Relaxed structures: In

In pure In, every In atom was replaced by Al, Ti or Sn. Each began in the structure of In, and the atoms and the lattice relaxed within its symmetry.

In (Im-3m), relaxed in LDA (Quantum ESPRESSO):
{"group": "Im-3m", "cell": {"a": 3.654}, "sites": [["In", "2a", 0, 0, 0]]}

In (Im-3m), relaxed in PBE (CP2K):
{"group": "Im-3m", "cell": {"a": 3.829}, "sites": [["In", "2a", 0, 0, 0]]}

Al (Im-3m), unstable to distortion according to a learned potential, relaxed in PBEsol (VASP):
{"group": "Im-3m", "cell": {"a": 3.216}, "sites": [["Al", "2a", 0, 0, 0]]}

Sn (Im-3m), unstable to distortion according to a learned potential, relaxed in LDA (Quantum ESPRESSO):
{"group": "Im-3m", "cell": {"a": 3.7}, "sites": [["Sn", "2a", 0, 0, 0]]}

Sn (Im-3m), unstable to distortion according to a learned potential, relaxed in PBE (CP2K):
{"group": "Im-3m", "cell": {"a": 3.848}, "sites": [["Sn", "2a", 0, 0, 0]]}
